Relaxed structures: MgZn7O8

In MgZn7O8, one Zn atom in 21 (site 7 of 7) was replaced by Al, Fe or In. All runs used one cell of 48 atoms, in which the atoms and the lattice relaxed.

MgZn7O8 (P3m1), relaxed in PBEsol (Quantum ESPRESSO):
{"group": "P3m1", "cell": {"a": 3.238, "c": 20.773}, "sites": [["Mg", "1b", "1/3", "2/3", 0.7485], ["O", "1b", "1/3", "2/3", 0.0951], ["O", "1b", "1/3", "2/3", 0.3454], ["O", "1b", "1/3", "2/3", 0.5956], ["O", "1b", "1/3", "2/3", 0.8439], ["O", "1c", "2/3", "1/3", 0.2203], ["O", "1c", "2/3", "1/3", 0.4705], ["O", "1c", "2/3", "1/3", 0.7205], ["O", "1c", "2/3", "1/3", 0.9699], ["Zn", "1b", "1/3", "2/3", 0.2502], ["Zn", "1b", "1/3", "2/3", 0.5003], ["Zn", "1b", "1/3", "2/3", 0.9999], ["Zn", "1c", "2/3", "1/3", 0.125], ["Zn", "1c", "2/3", "1/3", 0.3753], ["Zn", "1c", "2/3", "1/3", 0.6255], ["Zn", "1c", "2/3", "1/3", 0.8746]]}

MgZn7O8 (P3m1), relaxed in TPSS (VASP):
{"group": "P3m1", "cell": {"a": 3.272, "c": 20.904}, "sites": [["Mg", "1c", "2/3", "1/3", 0.7486], ["O", "1b", "1/3", "2/3", 0.2202], ["O", "1b", "1/3", "2/3", 0.471], ["O", "1b", "1/3", "2/3", 0.7215], ["O", "1b", "1/3", "2/3", 0.9695], ["O", "1c", "2/3", "1/3", 0.0948], ["O", "1c", "2/3", "1/3", 0.3456], ["O", "1c", "2/3", "1/3", 0.5964], ["O", "1c", "2/3", "1/3", 0.8435], ["Zn", "1b", "1/3", "2/3", 0.1244], ["Zn", "1b", "1/3", "2/3", 0.3753], ["Zn", "1b", "1/3", "2/3", 0.6262], ["Zn", "1b", "1/3", "2/3", 0.874], ["Zn", "1c", "2/3", "1/3", 0.2498], ["Zn", "1c", "2/3", "1/3", 0.5007], ["Zn", "1c", "2/3", "1/3", 0.9991]]}

Al substituting for Zn (site 7 of 7) in MgZn7O8 (P3m1), 1 in 21, relaxed in PBEsol (Quantum ESPRESSO):
{"group": "P31m", "cell": {"a": 5.614, "c": 20.736}, "sites": [["Al", "1a", 0, 0, 0.1259], ["Mg", "3c", 0, 0.3309, 0.2533], ["O", "1a", 0, 0, 0.0395], ["O", "1a", 0, 0, 0.2797], ["O", "1a", 0, 0, 0.5277], ["O", "1a", 0, 0, 0.7791], ["O", "2b", "1/3", "2/3", 0.0325], ["O", "2b", "1/3", "2/3", 0.2768], ["O", "2b", "1/3", "2/3", 0.528], ["O", "2b", "1/3", "2/3", 0.78], ["O", "3c", 0, 0.3039, 0.1554], ["O", "3c", 0, 0.3315, 0.9064], ["O", "3c", 0, 0.3333, 0.6536], ["O", "3c", 0, 0.3347, 0.4026], ["Zn", "1a", 0, 0, 0.376], ["Zn", "1a", 0, 0, 0.6238], ["Zn", "1a", 0, 0, 0.8737], ["Zn", "2b", "1/3", "2/3", 0.1263], ["Zn", "2b", "1/3", "2/3", 0.3744], ["Zn", "2b", "1/3", "2/3", 0.6239], ["Zn", "2b", "1/3", "2/3", 0.8749], ["Zn", "3c", 0, 0.3338, 0.4992], ["Zn", "3c", 0, 0.334, 0.749], ["Zn", "3c", 0, 0.3342, 0.0004]]}

Fe substituting for Zn (site 7 of 7) in MgZn7O8 (P3m1), 1 in 21, spin-polarized, relaxed in PBEsol (Quantum ESPRESSO):
{"group": "P31m", "cell": {"a": 5.614, "c": 20.788}, "sites": [["Fe", "1a", 0, 0, 0.1263], ["Mg", "3c", 0, 0.3334, 0.2529], ["O", "1a", 0, 0, 0.0328], ["O", "1a", 0, 0, 0.279], ["O", "1a", 0, 0, 0.5287], ["O", "1a", 0, 0, 0.7795], ["O", "2b", "1/3", "2/3", 0.0312], ["O", "2b", "1/3", "2/3", 0.2789], ["O", "2b", "1/3", "2/3", 0.5287], ["O", "2b", "1/3", "2/3", 0.7798], ["O", "3c", 0, 0.3296, 0.1566], ["O", "3c", 0, 0.3329, 0.9055], ["O", "3c", 0, 0.3334, 0.4035], ["O", "3c", 0, 0.3334, 0.6541], ["Zn", "1a", 0, 0, 0.3748], ["Zn", "1a", 0, 0, 0.6242], ["Zn", "1a", 0, 0, 0.8743], ["Zn", "2b", "1/3", "2/3", 0.1254], ["Zn", "2b", "1/3", "2/3", 0.3748], ["Zn", "2b", "1/3", "2/3", 0.6242], ["Zn", "2b", "1/3", "2/3", 0.8746], ["Zn", "3c", 0, 0.3333, 0.4995], ["Zn", "3c", 0, 0.3335, 0.7493], ["Zn", "3c", 0, 0.3341, 0.9998]]}

In substituting for Zn (site 7 of 7) in MgZn7O8 (P3m1), 1 in 21, relaxed in PBEsol (Quantum ESPRESSO):
{"group": "P31m", "cell": {"a": 5.641, "c": 20.887}, "sites": [["In", "1a", 0, 0, 0.1249], ["Mg", "3c", 0, 0.3372, 0.2569], ["O", "1a", 0, 0, 0.025], ["O", "1a", 0, 0, 0.2799], ["O", "1a", 0, 0, 0.5293], ["O", "1a", 0, 0, 0.7782], ["O", "2b", "1/3", "2/3", 0.0302], ["O", "2b", "1/3", "2/3", 0.2831], ["O", "2b", "1/3", "2/3", 0.529], ["O", "2b", "1/3", "2/3", 0.7774], ["O", "3c", 0, 0.3317, 0.4053], ["O", "3c", 0, 0.3334, 0.6533], ["O", "3c", 0, 0.3346, 0.9024], ["O", "3c", 0, 0.347, 0.1604], ["Zn", "1a", 0, 0, 0.3763], ["Zn", "1a", 0, 0, 0.6244], ["Zn", "1a", 0, 0, 0.8729], ["Zn", "2b", "1/3", "2/3", 0.1245], ["Zn", "2b", "1/3", "2/3", 0.3782], ["Zn", "2b", "1/3", "2/3", 0.6243], ["Zn", "2b", "1/3", "2/3", 0.8717], ["Zn", "3c", 0, 0.3327, 0.7481], ["Zn", "3c", 0, 0.3327, 0.5009], ["Zn", "3c", 0, 0.341, 0.9962]]}

In substituting for Zn (site 7 of 7) in MgZn7O8 (P3m1), 1 in 21, relaxed in TPSS (VASP):
{"group": "P31m", "cell": {"a": 5.7, "c": 21.016}, "sites": [["In", "1a", 0, 0, 0.1258], ["Mg", "3c", 0, 0.3376, 0.2572], ["O", "1a", 0, 0, 0.0251], ["O", "1a", 0, 0, 0.279], ["O", "1a", 0, 0, 0.529], ["O", "1a", 0, 0, 0.778], ["O", "2b", "1/3", "2/3", 0.0305], ["O", "2b", "1/3", "2/3", 0.2825], ["O", "2b", "1/3", "2/3", 0.5285], ["O", "2b", "1/3", "2/3", 0.7772], ["O", "3c", 0, 0.3316, 0.4048], ["O", "3c", 0, 0.3334, 0.6529], ["O", "3c", 0, 0.3346, 0.9024], ["O", "3c", 0, 0.3481, 0.161], ["Zn", "1a", 0, 0, 0.376], ["Zn", "1a", 0, 0, 0.6245], ["Zn", "1a", 0, 0, 0.8731], ["Zn", "2b", "1/3", "2/3", 0.1251], ["Zn", "2b", "1/3", "2/3", 0.3782], ["Zn", "2b", "1/3", "2/3", 0.6242], ["Zn", "2b", "1/3", "2/3", 0.8719], ["Zn", "3c", 0, 0.3326, 0.5008], ["Zn", "3c", 0, 0.3327, 0.7481], ["Zn", "3c", 0, 0.341, 0.9966]]}
